Ti4Ru2Ir (P-1)

This crystal was derived from Ti4Co3 (R-3) by replacing Co by Ir, then replacing 66.7% of the Ir by Ru in an ordered pattern.

How was it computed?
The geometry is from r2SCAN (our DFT code, 500 eV cutoff) under symmetry constraints. Single-point runs followed with the hybrid HSE06 (our DFT code). Values from PBEsol (our DFT code) follow a separate relaxation.

Computing times, on virtual CPUs of a shared AMD EPYC server
Method | k-points | One run
r2SCAN (our DFT code) | 7×7×7 | 3 min on 4 CPUs
r2SCAN (VASP) | 7×7×7 | not given
PBEsol (our DFT code) | 7×7×7 | 2.3 min on 2 CPUs
r2SCAN+SOC (our DFT code) | 7×7×7 | 5.3 min on 8 CPUs
HSE06 (our DFT code) | 7×7×7 | 5.3 min on 16 CPUs
One run is the wall time to compute the 14-atom cell from scratch, at fixed geometry with those k-points, plus any analysis of its bands, orbitals and charges, which differs between methods.

HSE06 tends to make a metal's bands too wide and its moments too large, so a GGA is often nearer to measurement. The density of states is a broadened average over interpolated bands, and can be 20% or more from the value at the Fermi level itself.

Where are the atoms?
data_Ti4Ru2Ir
_symmetry_space_group_name_H-M 'P-1'
_symmetry_Int_Tables_number 2
_cell_length_a 5.335
_cell_length_b 6.906
_cell_length_c 6.908
_cell_angle_alpha 113.61
_cell_angle_beta 104.9
_cell_angle_gamma 104.91
loop_
_atom_site_label
_atom_site_fract_x
_atom_site_fract_y
_atom_site_fract_z
Ti1 0 0 0
Ti2 0.5 0 0
Ti3 0.0755 0.2862 0.4325
Ti4 0.3603 0.4327 0.1467
Ti5 0.2175 0.8602 0.2931
Ru1 0.5734 0.2861 0.4287
Ir1 0.8577 0.4272 0.1419
Ru2 0.286 0.145 0.7154

What is known of its stability?
At 0 K, the machine-learned potential PET-OMat-S finds no imaginary vibration at the zone centre. Its r2SCAN energy of mixing from Ti4Ir3 and Ti4Ru3 in the R-3 structure is −41 meV/atom.

What does the calculation predict?
Formation energy (eV/atom): r2SCAN gives −0.793, PBEsol gives −0.721
Volume per atom (Å³): r2SCAN gives 14.71, PBEsol gives 14.40
Density of states within 0.4 eV of E_F (states/eV per atom): r2SCAN gives 0.60, HSE06 gives 0.50, PBEsol gives 0.62

It has no band gap in r2SCAN, and the states at the Fermi level are mainly Ti d. It has none in HSE06 either.